Relaxed structures: W2MoS6

Sheets with different numbers of layers were taken from layered W2MoS6, stacked as in the bulk. Each sheet stands free in vacuum, and its atoms and in-plane lattice relaxed.

W2MoS6 (Cm), relaxed in PBE+D3(BJ) (GPAW):
{"group": "Cm", "cell": {"a": 15.092, "b": 3.155, "c": 7.033, "beta": 111.67}, "sites": [["Mo", "2a", 0.1675, 0.5, 0.3329], ["S", "2a", 0.1141, 0.5, 0.9653], ["S", "2a", 0.1648, 0, 0.5883], ["S", "2a", 0.2807, 0, 0.2985], ["S", "2a", 0.3311, 0.5, 0.9215], ["S", "2a", 0.4472, 0.5, 0.6311], ["S", "2a", 0.4982, 0, 0.2551], ["W", "2a", 0.0005, 0, 0.9989], ["W", "2a", 0.3333, 0, 0.6648]]}

A sheet of W2MoS6 (Cm), 2 layers, relaxed in PBE+D3(BJ) (GPAW):
18
Lattice="8.3502 0 0 -0.5963 3.0989 0 0 0 22.1592" pbc="T T F"
S 3.577 0.688 6.481
S 0.595 1.721 6.481
S 5.969 2.755 6.478
Mo 1.784 0.343 8.054
W 7.165 1.379 8.055
W 4.175 2.41 8.054
S 3.577 0.688 9.623
S 0.596 1.722 9.624
S 5.968 2.755 9.627
S 5.366 1.033 12.534
S 2.388 2.066 12.532
S 7.751 3.098 12.535
W 3.585 0.69 14.105
W 0.596 1.721 14.105
Mo 5.958 2.753 14.105
S 5.366 1.033 15.677
S 2.389 2.066 15.681
S 7.751 3.098 15.677
